Relaxed structures: Ba2SnO4

Hydrostatic pressure was applied to Ba2SnO4. The atoms and the lattice relaxed at each pressure.

Ba2SnO4 (I4/mmm), at 1.5 GPa, relaxed in PBEsol (VASP):
{"group": "I4/mmm", "cell": {"a": 4.134, "c": 13.114}, "sites": [["Ba", "4e", 0, 0, 0.3537], ["O", "4c", 0, 0.5, 0], ["O", "4e", 0, 0, 0.1578], ["Sn", "2a", 0, 0, 0]]}

Ba2SnO4 (I4/mmm), at 3 GPa, relaxed in PBEsol (VASP):
{"group": "I4/mmm", "cell": {"a": 4.115, "c": 13.068}, "sites": [["Ba", "4e", 0, 0, 0.3535], ["O", "4c", 0, 0.5, 0], ["O", "4e", 0, 0, 0.1581], ["Sn", "2a", 0, 0, 0]]}

Ba2SnO4 (I4/mmm), at 4.5 GPa, relaxed in PBEsol (VASP):
{"group": "I4/mmm", "cell": {"a": 4.098, "c": 13.026}, "sites": [["Ba", "4e", 0, 0, 0.3533], ["O", "4c", 0, 0.5, 0], ["O", "4e", 0, 0, 0.1584], ["Sn", "2a", 0, 0, 0]]}
